Relaxed structures: LaRh2NiGa4

Films of LaRh2NiGa4 with (10-10) faces were cut to different thicknesses. Each has the bulk's composition, and bare surfaces. Indices refer to the conventional cell of the ordered crystal (R-3m). The in-plane lattice was held at the bulk's, and all atoms relaxed.

The (10-10) surface of LaRh2NiGa4 (R-3m), 3.6 Å film, relaxed in r2SCAN:
24
Lattice="4.198 0 0 0 26.6591 0 0 0 15.4158" pbc="T T F"
Ga 2.099 12.226 5.529
Ga 2.099 6.032 5.633
Ga 2.099 3.476 5.679
Ga 2.099 22.305 6.344
Rh 0 2.953 7.049
Ga 0 24.972 7.234
Ni 2.099 13.617 7.371
Ga 0 12.387 7.522
Rh 2.099 10.852 7.553
Rh 2.099 20.248 7.626
La 0 8.886 7.708
La 2.099 16.575 7.659
Ni 0 22.216 7.708
La 2.099 1.198 7.757
Rh 2.099 24.184 7.79
Ga 0 5.386 7.894
Rh 2.099 6.921 7.863
Ni 2.099 4.156 8.045
Ga 0 19.46 8.182
Rh 0 14.82 8.367
Ga 2.099 22.127 9.072
Ga 2.099 14.297 9.737
Ga 2.099 11.74 9.782
Ga 2.099 5.547 9.887

The (10-10) surface of LaRh2NiGa4 (R-3m), 3.6 Å film, relaxed in PBEsol:
24
Lattice="4.1845 0 0 0 26.2434 0 0 0 15.4158" pbc="T T F"
Ga 2.092 12.016 5.545
Ga 2.092 5.859 5.627
Ga 2.092 3.302 5.727
Ga 2.092 21.929 6.339
Rh 0 2.807 7.11
Ga 0 24.603 7.127
Ni 2.092 13.443 7.36
Rh 2.092 10.667 7.586
Ga 0 12.222 7.579
La 2.092 16.406 7.563
La 0 8.748 7.708
Rh 2.092 19.9 7.661
Ni 0 21.869 7.708
Ga 0 5.274 7.836
Rh 2.092 6.829 7.83
Rh 2.092 23.839 7.755
La 2.092 1.09 7.853
Ni 2.092 4.052 8.056
Rh 0 14.689 8.306
Ga 0 19.136 8.289
Ga 2.092 21.81 9.077
Ga 2.092 14.194 9.689
Ga 2.092 11.637 9.789
Ga 2.092 5.48 9.871

The (10-10) surface of LaRh2NiGa4 (R-3m), 6.0 Å film, relaxed in r2SCAN:
40
Lattice="4.198 0 0 0 26.6591 0 0 0 17.8316" pbc="T T F"
Ga 2.099 6.966 6.215
Ga 2.099 2.172 6.45
Rh 2.099 11.929 6.491
Ni 2.099 4.558 6.56
Ga 2.099 14.396 6.615
Ga 2.099 21.146 6.796
Rh 2.099 23.562 6.82
La 2.099 17.629 6.881
La 0 9.158 7.228
Ga 0 5.415 7.291
Rh 0 2.863 7.489
Ga 0 12.573 7.632
Rh 0 15.13 7.81
Ga 0 24.444 7.805
Ga 0 19.514 8.11
Ni 0 21.96 8.075
Rh 2.099 6.315 8.621
Ga 2.099 3.714 8.749
Ga 2.099 10.903 8.676
La 2.099 0 8.916
Ni 2.099 13.33 8.916
Ga 2.099 22.945 9.083
Ga 2.099 15.756 9.155
Rh 2.099 20.344 9.211
Ga 0 7.145 9.722
Ni 0 4.699 9.757
Ga 0 2.215 10.026
Rh 0 11.529 10.021
Ga 0 14.086 10.2
Rh 0 23.796 10.343
Ga 0 21.244 10.54
La 0 17.501 10.603
Rh 2.099 3.097 11.012
Ga 2.099 5.513 11.035
La 2.099 9.03 10.95
Ga 2.099 12.263 11.217
Rh 2.099 14.73 11.341
Ni 2.099 22.101 11.271
Ga 2.099 24.487 11.381
Ga 2.099 19.694 11.617

The (10-10) surface of LaRh2NiGa4 (R-3m), 6.0 Å film, relaxed in PBEsol:
40
Lattice="4.1845 0 0 0 26.2434 0 0 0 17.8316" pbc="T T F"
Ga 2.092 6.882 6.22
Ga 2.092 2.094 6.46
Rh 2.092 11.677 6.52
Ni 2.092 4.473 6.585
Ga 2.092 14.147 6.602
La 2.092 17.36 6.847
Ga 2.092 20.776 6.768
Rh 2.092 23.195 6.801
Ga 0 5.348 7.31
La 0 9.015 7.26
Rh 0 2.796 7.516
Ga 0 12.369 7.641
Rh 0 14.933 7.792
Ga 0 24.104 7.759
Ga 0 19.185 8.096
Ni 0 21.628 8.054
Rh 2.092 6.219 8.634
Ga 2.092 10.693 8.714
Ga 2.092 3.628 8.766
La 2.092 0 8.916
Ni 2.092 13.122 8.916
Ga 2.092 15.551 9.118
Ga 2.092 22.615 9.066
Rh 2.092 20.025 9.198
Ga 0 7.058 9.735
Ni 0 4.615 9.777
Rh 0 11.311 10.04
Ga 0 2.139 10.073
Ga 0 13.875 10.191
Rh 0 23.448 10.316
Ga 0 20.896 10.521
La 0 17.229 10.572
Rh 2.092 3.049 11.031
La 2.092 8.884 10.984
Ga 2.092 5.467 11.064
Ga 2.092 12.096 11.23
Ni 2.092 21.77 11.247
Rh 2.092 14.566 11.311
Ga 2.092 24.149 11.372
Ga 2.092 19.361 11.611
